Relaxed structures: VNbMo2O10

One point defect at a time was put into VNbMo2O10: O vacancy (next to 1 Nb); O vacancy (next to 1 V); Mo vacancy. The perfect cell has 28 atoms. Its lattice was held, and the atoms relaxed.

A neutral O vacancy (next to 1 V) in VNbMo2O10 (P4mm), 28-atom cell, spin-polarized, relaxed in PBE (Quantum ESPRESSO):
{"group": "I4mm", "cell": {"a": 9.638, "c": 8.855}, "sites": [["Mo", "8c", 0.2485, 0.2485, 0.742], ["Nb", "4b", 0, 0.5, 0.4114], ["O", "2a", 0, 0, 0.3777], ["O", "4b", 0, 0.5, 0.1104], ["O", "8c", 0.139, 0.139, 0.6307], ["O", "8c", 0.1414, 0.1414, 0.1312], ["O", "16e", 0.143, 0.3551, 0.8632], ["V", "2a", 0, 0, 0.1785], ["V", "2a", 0, 0, 0.5778]]}
